InAl4As3P2 (P1)

This crystal was derived from GaAl4Sb5 (I-4; itself made from AlSb by substitution) by replacing Ga by In, then replacing Sb by As, then replacing 40% of the As by P in an ordered pattern.

Structure relaxed by HSE06 in our DFT code. Relaxed separately: r2SCAN (our DFT code) and the machine-learned potential PET-OMAD-S.

Computing times, on virtual CPUs of a shared Intel Xeon server
Method | k-points | One run
HSE06 (our DFT code) | 3×3×3 | 3.2 min on 1 CPU
r2SCAN (our DFT code) | 5×5×5 | 2.8 min on 2 CPUs
r2SCAN+D4 (VASP) | 5×5×5 | not given
PET-OMAD-S | n/a | under 1 s on 1 CPU
One run is the wall time to compute the 10-atom cell from scratch, at fixed geometry with those k-points, plus any analysis of its bands, orbitals and charges, which differs between methods. Semilocal runs correct the energies, forces and stresses of HSE06 (our DFT code) for a coarse k-mesh, and a single run's time leaves them out.

The hardness isn't simulated, but is estimated as 0.151 times the shear modulus, by Teter's empirical rule. In tests on known covalent crystals, that was typically within 20% of the measured hardness, and at times 50% off. It leaves out the hardening of real samples by alloying, dopants and other defects. The HSE06 k-mesh is coarse, which can put its gap about 0.05 eV off.

Triclinic, P1 (No. 1), with a = 5.682 Å, b = 6.942 Å, c = 6.951 Å, α = 80.5°, β = 65.9°, γ = 66.0°
Al (0.845, 0.702, 0.091), (0.652, 0.301, 0.895), (0.461, 0.902, 0.705), (0.042, 0.098, 0.304)
In (0.249, 0.496, 0.507)
P (0.777, 0.602, 0.813), (0.620, 0.186, 0.606)
As (0.409, 0.815, 0.400), (0.193, 0.396, 0.184), (0.001, 0.001, 0.997)

In has 2 As at 2.62 and 2 P at 2.55 to 2.56 Å.

Property | Method and value
Band gap (eV) | HSE06 gives 2.20, r2SCAN gives 1.89
Volume per atom (Å³) | HSE06 gives 22.87, r2SCAN gives 22.86, PET-OMAD-S gives 22.77
Bulk modulus (GPa) | PET-OMAD-S gives 70
Vickers hardness estimate (GPa) | PET-OMAD-S gives 5.3
Harmonic-mean hole mass (m_e) | r2SCAN gives 0.28
Shear modulus (GPa) | PET-OMAD-S gives 35

In HSE06 the gap is indirect.

At 0 K, HSE06 finds no imaginary vibration at the zone centre.